Relaxed structures: MgAg6Bi

One point defect at a time was put into MgAg6Bi: Ag vacancy (site 1 of 2); Ag vacancy (site 2 of 2); Bi-on-Ag antisite (site 2 of 2). The perfect cell has 24 atoms. Its lattice was held, and the atoms relaxed.

A neutral Ag vacancy (site 1 of 2) in MgAg6Bi (P-6m2), 24-atom cell, relaxed in r2SCAN:
23
Lattice="-6.0838 0 4.7902 3.0419 -5.2687 4.7902 3.0419 5.2687 4.7902" pbc="T T T"
Ag 0.064 -1.728 2.378
Ag 1.498 0.847 2.393
Ag 1.401 -2.669 4.739
Ag 2.955 -0.065 4.676
Mg 3.016 -5.254 4.79
Mg -0.082 -0.035 4.786
Ag -3.024 0.331 4.814
Ag 1.505 2.552 4.843
Bi -2.926 -1.842 6.908
Ag 1.521 -4.373 7.166
Ag 0.06 -1.766 7.205
Bi 3.068 -1.771 7.185
Ag -1.465 0.846 7.185
Ag 1.559 0.831 7.166
Ag 4.548 0.87 7.205
Bi 0.132 3.455 7.462
Ag -1.458 -2.58 9.527
Mg -0.01 0.089 9.585
Ag 3.012 0.121 9.632
Ag -1.799 2.453 9.556
Ag 1.534 -2.527 9.695
Ag 0.016 -1.72 11.978
Ag 1.529 0.808 11.992

A neutral Ag vacancy (site 1 of 2) in MgAg6Bi (P-6m2), 24-atom cell, relaxed in PBEsol:
23
Lattice="-5.9925 0 4.7625 2.9962 -5.1896 4.7625 2.9962 5.1896 4.7625" pbc="T T T"
Ag 0.058 -1.72 2.369
Ag 1.488 0.844 2.388
Ag 1.4 -2.628 4.712
Ag 2.918 -0.063 4.656
Mg 2.98 -5.18 4.762
Mg -0.076 -0.047 4.762
Ag -2.991 0.318 4.785
Ag 1.468 2.527 4.817
Bi -2.894 -1.807 6.864
Ag 1.5 -4.31 7.128
Bi 3.017 -1.742 7.144
Ag -1.457 0.841 7.144
Ag 1.542 0.829 7.121
Ag 0.053 -1.749 7.166
Ag 4.482 0.856 7.159
Bi 0.118 3.41 7.424
Ag -1.455 -2.535 9.47
Mg 0.003 0.09 9.525
Ag -1.771 2.431 9.503
Ag 1.514 -2.496 9.631
Ag 2.976 0.101 9.575
Ag 0.013 -1.711 11.9
Ag 1.519 0.809 11.918

A neutral Ag vacancy (site 2 of 2) in MgAg6Bi (P-6m2), 24-atom cell, relaxed in r2SCAN:
23
Lattice="-6.0838 0 4.7902 3.0419 -5.2687 4.7902 3.0419 5.2687 4.7902" pbc="T T T"
Mg -0.018 0.021 0.074
Ag 1.389 -2.736 4.747
Mg -0.027 0.005 4.717
Ag -3.019 0.165 4.834
Ag 1.582 2.599 4.79
Bi 2.914 -1.971 7.139
Bi -3.025 -1.766 7.185
Ag -0.027 -1.722 7.183
Ag 4.532 0.75 7.199
Ag -4.502 0.867 7.219
Ag 1.492 0.857 7.158
Ag -1.426 0.969 7.171
Ag 3.082 3.466 7.152
Bi 0.122 3.731 7.232
Ag 2.996 0.055 9.527
Ag -1.415 -2.679 9.592
Ag 1.45 -2.622 9.634
Mg -0.015 0.009 9.58
Ag -3.026 0.096 9.598
Ag -1.596 2.573 9.563
Ag 1.613 2.565 9.569
Ag 0.004 -1.72 12.003
Ag 1.478 0.885 11.977

A neutral Ag vacancy (site 2 of 2) in MgAg6Bi (P-6m2), 24-atom cell, relaxed in PBEsol:
23
Lattice="-5.9925 0 4.7625 2.9962 -5.1896 4.7625 2.9962 5.1896 4.7625" pbc="T T T"
Mg -0.016 0.018 0.066
Ag 1.385 -2.678 4.726
Mg -0.024 0.005 4.696
Ag -2.981 0.14 4.798
Ag 3.008 0.079 4.782
Ag 1.552 2.564 4.762
Bi 2.879 -1.92 7.108
Bi -2.982 -1.738 7.144
Ag -0.025 -1.713 7.148
Ag 1.474 0.851 7.119
Ag -1.422 0.951 7.135
Ag 3.036 3.399 7.111
Ag 4.458 0.756 7.152
Ag -4.422 0.86 7.176
Bi 0.106 3.656 7.179
Ag -1.413 -2.639 9.537
Mg -0.014 0.008 9.525
Ag 2.958 0.052 9.472
Ag -1.56 2.545 9.506
Ag 1.579 2.543 9.513
Ag 1.434 -2.588 9.578
Ag 0 -1.702 11.931
Ag 1.471 0.878 11.902

A neutral Bi-on-Ag antisite (site 2 of 2) in MgAg6Bi (P-6m2), 24-atom cell, relaxed in r2SCAN:
24
Lattice="-6.0838 0 4.7902 3.0419 -5.2687 4.7902 3.0419 5.2687 4.7902" pbc="T T T"
Bi -1.511 0.872 2.395
Ag -1.408 -2.668 4.821
Ag 1.421 -2.611 4.763
Ag -3.112 0.075 4.817
Ag 3.022 0.128 4.775
Ag 1.591 2.594 4.79
Mg 0.073 -0.024 4.868
Bi -3.013 -1.773 7.185
Ag 0.011 -1.652 7.213
Bi 3.173 -1.626 7.158
Ag -1.549 0.839 7.169
Ag -4.491 0.899 7.184
Ag 1.532 0.871 7.201
Bi -0.047 3.334 7.213
Ag 3.06 3.44 7.186
Ag -3.03 3.506 7.17
Ag -1.435 -2.715 9.55
Mg -2.985 5.218 9.503
Ag 1.411 -2.593 9.598
Mg -0.043 0.025 9.58
Ag 2.951 0.075 9.563
Ag -1.642 2.587 9.596
Ag 1.436 0.816 11.948
Ag -1.501 0.922 11.992

A neutral Bi-on-Ag antisite (site 2 of 2) in MgAg6Bi (P-6m2), 24-atom cell, relaxed in PBEsol:
24
Lattice="-5.9925 0 4.7625 2.9962 -5.1896 4.7625 2.9962 5.1896 4.7625" pbc="T T T"
Ag 1.419 -2.584 4.731
Ag 2.976 0.119 4.742
Ag -1.391 -2.624 4.793
Ag -3.045 0.063 4.794
Ag 1.547 2.567 4.762
Mg 0.074 -0.022 4.854
Bi 1.48 -4.314 7.144
Bi -2.97 -1.745 7.144
Bi 3.108 -1.607 7.105
Ag -1.528 0.833 7.132
Ag -4.443 0.88 7.143
Ag -2.989 3.432 7.124
Ag 3.009 3.408 7.145
Ag 0.011 -1.636 7.175
Ag 1.525 0.873 7.163
Bi -0.05 3.301 7.182
Mg -2.94 5.137 9.434
Ag -1.42 -2.673 9.495
Ag 1.415 -2.566 9.543
Mg -0.038 0.022 9.525
Ag 2.93 0.057 9.507
Ag -1.611 2.552 9.545
Ag 1.422 0.809 11.875
Ag -1.485 0.907 11.918
